Relaxed structures from a DFT study of K on Al's site in Al2O3 (R-3c); K relaxed off the site

They can include metastable forms, forms that only their symmetry keeps from distorting, and reference structures, such as a clean host or a free molecule. Many lattices were held, and may come from another functional.

A supercell with the defect (31 Al, 1 K and 48 O atoms, charge -2), relaxed in r2SCAN:
80
Lattice="-4.7539 -8.2341 0 -9.5079 0 0 -4.7539 -2.7447 -8.6536" pbc="T T T"
Al -14.262 -8.234 -8.418
Al -9.503 -8.178 -8.413
Al -11.838 -4.15 -8.414
Al -7.182 -4.14 -8.413
O -13.456 -9.554 -7.554
O -8.359 -9.219 -7.602
O -11.149 -8.362 -7.562
O -15.809 -8.272 -7.554
O -13.523 -6.876 -7.553
O -8.753 -6.691 -7.582
O -10.927 -5.542 -7.582
O -6.198 -5.474 -7.562
O -13.31 -4.622 -7.601
O -8.843 -4.233 -7.581
O -11.177 -2.63 -7.562
O -6.854 -2.628 -7.602
K -4.754 -2.746 -7.215
Al -11.898 -6.882 -6.731
Al -7.107 -6.864 -6.731
Al -9.519 -2.723 -6.731
Al -9.508 -5.49 -6.256
Al -16.668 -9.595 -6.233
Al -11.881 -9.637 -6.233
Al -14.237 -5.471 -6.233
O -14.998 -9.714 -5.382
O -12.614 -8.134 -5.382
O -7.844 -8.092 -5.371
O -15.174 -6.858 -5.381
O -10.421 -6.863 -5.404
O -12.593 -5.632 -5.371
O -7.862 -5.596 -5.404
O -10.241 -4.013 -5.404
O -8.087 -2.748 -5.371
O -10.331 -9.653 -5.293
O -5.492 -4.122 -5.293
O -12.702 -2.696 -5.293
Al -14.262 -8.235 -4.565
Al -9.516 -8.242 -4.566
Al -11.888 -4.108 -4.566
Al -7.121 -4.121 -4.566
Al -4.754 -2.745 -4.244
Al -11.886 -6.861 -4.083
Al -7.131 -6.863 -4.083
Al -9.507 -2.745 -4.083
O -8.795 -6.962 -3.254
O -11.141 -5.368 -3.255
O -8.588 -4.136 -3.255
O -10.995 -8.206 -3.188
O -6.206 -8.234 -3.225
O -13.535 -6.977 -3.225
O -6.412 -5.418 -3.188
O -3.819 -4.099 -3.249
O -6.394 -2.877 -3.248
O -11.117 -2.842 -3.188
O -8.783 -1.256 -3.226
O -4.049 -1.256 -3.249
Al -9.508 -5.49 -2.405
Al -4.727 -5.472 -2.412
Al -7.129 -1.404 -2.412
Al -2.406 -1.358 -2.412
Al -14.262 -8.234 -1.9
Al -9.535 -8.236 -1.948
Al -11.873 -4.093 -1.948
Al -7.116 -4.14 -1.948
O -7.899 -8.347 -1.155
O -12.785 -5.455 -1.155
O -7.84 -2.67 -1.156
O -10.247 -6.744 -1.095
O -8.054 -5.502 -1.094
O -10.224 -4.225 -1.095
O -5.472 -4.232 -1.081
O -3.109 -2.625 -1.081
O -5.681 -1.38 -1.081
O -12.634 -8.344 -1.019
O -5.475 -6.772 -1.019
O -10.415 -1.356 -1.018
Al -7.198 -6.886 -0.224
Al -11.872 -6.792 -0.223
Al -9.453 -2.791 -0.223
Al -4.754 -2.745 -0.234

A supercell with the defect (63 Al, 1 K and 96 O atoms, charge -2), relaxed in r2SCAN:
160
Lattice="9.5079 -5.4894 -4.3268 0 10.9788 -4.3268 9.5079 5.4894 4.3268" pbc="T T T"
K 9.508 5.489 -7.241
Al 9.523 2.772 -6.227
Al 7.147 6.835 -6.227
Al 11.854 6.861 -6.227
O 8.783 -1.473 -5.411
O 8.58 1.364 -5.407
O 11.181 2.606 -5.382
O 6.174 5.482 -5.382
O 13.545 6.749 -5.407
O 15.9 8.343 -5.411
O 6.399 8.356 -5.407
O 11.169 8.38 -5.382
O 3.841 9.598 -5.411
O 8.765 4.118 -5.292
O 11.066 5.532 -5.292
O 8.692 6.818 -5.292
Al 9.518 0.025 -4.571
Al 7.138 4.11 -4.558
Al 11.888 4.127 -4.558
Al 4.77 8.213 -4.571
Al 9.498 8.232 -4.558
Al 14.235 8.231 -4.571
Al 9.508 5.489 -4.236
Al 9.514 -2.681 -4.086
Al 7.131 1.373 -4.083
Al 11.891 1.378 -4.095
Al 4.756 5.481 -4.095
Al 14.261 5.489 -4.083
Al 2.429 9.569 -4.086
Al 7.131 9.606 -4.083
Al 11.877 9.609 -4.095
Al 16.58 9.58 -4.086
O 10.679 -3.714 -3.275
O 10.235 -1.185 -3.255
O 12.81 0.004 -3.254
O 3.106 5.373 -3.254
O 3.364 8.197 -3.255
O 0.952 9.077 -3.274
O 14.924 9.457 -3.255
O 12.607 11.092 -3.254
O 16.893 11.105 -3.275
O 7.859 -2.858 -3.241
O 5.477 -1.237 -3.247
O 8.042 0.001 -3.242
O 5.477 1.265 -3.246
O 10.233 1.29 -3.248
O 7.834 2.827 -3.197
O 12.621 2.857 -3.243
O 5.671 4.109 -3.243
O 10.442 4.128 -3.229
O 15.182 4.111 -3.246
O 7.862 5.361 -3.228
O 12.65 5.372 -3.197
O 17.349 5.361 -3.247
O 5.508 6.961 -3.248
O 10.22 6.979 -3.229
O 14.994 6.964 -3.242
O 12.782 8.217 -3.248
O 17.561 8.235 -3.241
O 8.039 8.27 -3.197
O 5.488 9.503 -3.242
O 10.231 9.502 -3.243
O 3.103 11.09 -3.241
O 7.864 11.092 -3.246
O 5.698 12.344 -3.247
Al 7.131 -1.383 -2.399
Al 11.891 -1.395 -2.423
Al 4.755 2.748 -2.407
Al 14.259 2.744 -2.407
Al 9.509 2.77 -2.416
Al 7.152 6.848 -2.416
Al 11.862 6.85 -2.416
Al 2.354 6.868 -2.423
Al 16.648 6.867 -2.399
Al 4.745 10.984 -2.399
Al 9.51 10.976 -2.407
Al 14.278 10.995 -2.423
Al 4.753 0.001 -1.925
Al 9.511 0.014 -1.929
Al 14.24 0.003 -1.949
Al 2.391 4.134 -1.949
Al 7.141 4.121 -1.93
Al 11.877 4.124 -1.93
Al 16.638 4.116 -1.925
Al 4.764 8.224 -1.929
Al 9.506 8.223 -1.93
Al 14.247 8.23 -1.929
Al 11.893 12.331 -1.949
Al 7.132 12.351 -1.925
O 15.871 -0.109 -1.154
O 1.478 2.777 -1.154
O 11.174 13.8 -1.154
O 8.587 -1.355 -1.076
O 13.34 -1.356 -1.076
O 6.401 -0.106 -1.081
O 11.157 -0.097 -1.09
O 4.043 1.49 -1.089
O 8.782 1.488 -1.074
O 13.515 1.495 -1.11
O 6.224 2.745 -1.074
O 10.959 2.753 -1.08
O 15.704 2.757 -1.089
O 4.045 4.016 -1.11
O 8.78 4.008 -1.065
O 13.526 4.018 -1.074
O 1.663 5.593 -1.076
O 6.413 5.6 -1.08
O 11.155 5.599 -1.065
O 15.907 5.596 -1.081
O 3.846 6.854 -1.09
O 8.589 6.861 -1.065
O 13.336 6.862 -1.074
O 6.405 8.118 -1.074
O 11.151 8.114 -1.08
O 15.895 8.114 -1.076
O 4.041 9.708 -1.076
O 8.772 9.705 -1.074
O 13.521 9.71 -1.09
O 6.215 10.978 -1.081
O 10.963 10.957 -1.11
O 8.776 12.222 -1.089
O 13.52 12.231 -1.076
O 1.637 -0.106 -1.026
O 18.289 1.471 -1.026
O 8.597 15.103 -1.026
Al 11.879 1.376 -0.255
Al 4.76 5.492 -0.255
Al 11.884 9.6 -0.255
Al 7.143 1.365 -0.239
Al 16.552 1.365 -0.222
Al 2.413 1.451 -0.222
Al 9.508 5.489 -0.228
Al 14.262 5.503 -0.239
Al 7.119 9.6 -0.239
Al 9.558 13.653 -0.222
Al 9.509 2.746 0.239
Al 4.815 2.763 0.233
Al 14.216 2.789 0.233
Al 7.132 6.86 0.239
Al 11.883 6.862 0.239
Al 9.493 10.917 0.233
O 10.419 1.362 1.064
O 15.044 1.478 1.099
O 7.866 2.644 1.097
O 12.58 2.649 1.052
O 3.266 2.701 1.099
O 5.511 4.249 1.052
O 10.226 4.232 1.095
O 8.06 5.496 1.095
O 12.793 5.49 1.097
O 10.238 6.74 1.095
O 5.478 6.764 1.064
O 7.865 8.334 1.097
O 12.627 8.342 1.064
O 10.432 9.571 1.052
O 10.214 12.29 1.099
Al 7.128 4.136 1.933
Al 11.87 4.105 1.932
Al 9.525 8.227 1.932
Al 9.508 5.489 2.43

A supercell with the defect (31 Al, 1 K and 48 O atoms, charge -2), relaxed in HSE06:
80
Lattice="-4.7509 -8.2288 0 -9.5018 0 0 -4.7509 -2.7429 -8.6486" pbc="T T T"
Al -14.253 -8.229 -8.415
Al -9.497 -8.172 -8.413
Al -11.831 -4.147 -8.413
Al -7.178 -4.137 -8.413
O -13.446 -9.548 -7.553
O -8.354 -9.215 -7.605
O -11.141 -8.355 -7.562
O -15.8 -8.267 -7.553
O -13.515 -6.87 -7.553
O -8.748 -6.686 -7.582
O -10.92 -5.538 -7.582
O -6.195 -5.47 -7.562
O -13.304 -4.617 -7.604
O -8.837 -4.23 -7.581
O -11.17 -2.628 -7.562
O -6.847 -2.624 -7.605
K -4.751 -2.744 -7.204
Al -11.891 -6.876 -6.733
Al -7.103 -6.859 -6.733
Al -9.512 -2.721 -6.733
Al -9.502 -5.486 -6.255
Al -16.657 -9.588 -6.234
Al -11.875 -9.63 -6.234
Al -14.229 -5.469 -6.234
O -14.988 -9.708 -5.383
O -12.606 -8.128 -5.383
O -7.84 -8.087 -5.373
O -15.165 -6.854 -5.383
O -10.415 -6.858 -5.405
O -12.585 -5.627 -5.373
O -7.857 -5.592 -5.405
O -10.234 -4.01 -5.406
O -8.082 -2.746 -5.372
O -10.326 -9.647 -5.292
O -5.488 -4.121 -5.292
O -12.693 -2.693 -5.292
Al -14.253 -8.229 -4.568
Al -9.511 -8.236 -4.568
Al -11.879 -4.104 -4.568
Al -7.117 -4.119 -4.568
Al -4.751 -2.743 -4.244
Al -11.878 -6.856 -4.085
Al -7.127 -6.859 -4.085
Al -9.501 -2.743 -4.085
O -8.79 -6.957 -3.257
O -11.133 -5.364 -3.258
O -8.583 -4.133 -3.258
O -3.816 -4.096 -3.251
O -6.391 -2.876 -3.25
O -4.047 -1.254 -3.251
O -10.989 -8.2 -3.19
O -6.202 -8.228 -3.228
O -13.527 -6.972 -3.228
O -6.408 -5.415 -3.19
O -11.109 -2.84 -3.189
O -8.778 -1.254 -3.229
Al -9.502 -5.486 -2.409
Al -4.724 -5.468 -2.417
Al -7.125 -1.404 -2.417
Al -2.404 -1.356 -2.417
Al -9.53 -8.23 -1.951
Al -11.865 -4.089 -1.95
Al -7.111 -4.137 -1.951
Al -14.253 -8.229 -1.902
O -7.895 -8.341 -1.159
O -12.777 -5.45 -1.16
O -7.834 -2.668 -1.161
O -10.24 -6.739 -1.098
O -8.049 -5.499 -1.098
O -10.217 -4.222 -1.098
O -5.468 -4.229 -1.085
O -3.107 -2.622 -1.085
O -5.678 -1.38 -1.084
O -12.625 -8.339 -1.024
O -5.471 -6.767 -1.024
O -10.409 -1.355 -1.023
Al -7.193 -6.881 -0.23
Al -11.866 -6.788 -0.23
Al -9.447 -2.789 -0.23
Al -4.751 -2.743 -0.239

A supercell with the defect (31 Al, 1 K and 48 O atoms, charge -2), relaxed in PBEsol:
80
Lattice="-4.7727 -8.2666 0 -9.5455 0 0 -4.7727 -2.7555 -8.6721" pbc="T T T"
Al -14.319 -8.267 -8.439
Al -9.541 -8.211 -8.434
Al -11.886 -4.164 -8.434
Al -7.209 -4.156 -8.434
O -13.503 -9.59 -7.572
O -8.394 -9.259 -7.619
O -11.195 -8.393 -7.585
O -15.874 -8.31 -7.573
O -13.581 -6.898 -7.572
O -8.789 -6.716 -7.603
O -10.97 -5.562 -7.604
O -6.222 -5.497 -7.585
O -13.365 -4.636 -7.618
O -8.877 -4.25 -7.603
O -11.22 -2.638 -7.585
O -6.876 -2.637 -7.619
K -4.773 -2.757 -7.227
Al -11.947 -6.906 -6.754
Al -7.137 -6.893 -6.753
Al -9.554 -2.734 -6.753
Al -9.546 -5.511 -6.271
Al -11.929 -9.673 -6.249
Al -16.733 -9.633 -6.249
Al -14.295 -5.494 -6.249
O -15.056 -9.755 -5.398
O -12.663 -8.164 -5.398
O -7.875 -8.123 -5.387
O -15.237 -6.885 -5.398
O -10.465 -6.889 -5.42
O -12.643 -5.655 -5.386
O -7.892 -5.62 -5.421
O -10.281 -4.027 -5.421
O -8.121 -2.758 -5.386
O -10.371 -9.694 -5.31
O -5.512 -4.136 -5.311
O -12.755 -2.706 -5.31
Al -14.319 -8.267 -4.583
Al -9.555 -8.274 -4.583
Al -11.934 -4.123 -4.584
Al -7.149 -4.138 -4.583
Al -4.773 -2.756 -4.255
Al -11.933 -6.888 -4.094
Al -7.16 -6.89 -4.094
Al -9.545 -2.755 -4.094
O -8.831 -6.991 -3.266
O -11.186 -5.387 -3.267
O -8.62 -4.152 -3.267
O -3.833 -4.114 -3.26
O -6.419 -2.889 -3.26
O -4.067 -1.26 -3.26
O -6.228 -8.266 -3.237
O -11.037 -8.236 -3.199
O -13.59 -7.006 -3.237
O -6.44 -5.438 -3.2
O -11.16 -2.855 -3.198
O -8.819 -1.258 -3.238
Al -9.546 -5.511 -2.418
Al -4.747 -5.494 -2.426
Al -7.157 -1.408 -2.426
Al -2.414 -1.364 -2.426
Al -9.572 -8.268 -1.953
Al -7.145 -4.155 -1.954
Al -11.921 -4.11 -1.953
Al -14.319 -8.267 -1.906
O -7.928 -8.382 -1.16
O -12.839 -5.477 -1.16
O -7.871 -2.676 -1.162
O -10.286 -6.769 -1.101
O -8.088 -5.523 -1.101
O -10.264 -4.244 -1.101
O -5.493 -4.249 -1.089
O -3.121 -2.635 -1.089
O -5.705 -1.385 -1.089
O -12.682 -8.378 -1.026
O -5.497 -6.796 -1.026
O -10.458 -1.362 -1.025
Al -7.225 -6.912 -0.231
Al -11.92 -6.82 -0.23
Al -9.492 -2.801 -0.23
Al -4.773 -2.756 -0.243
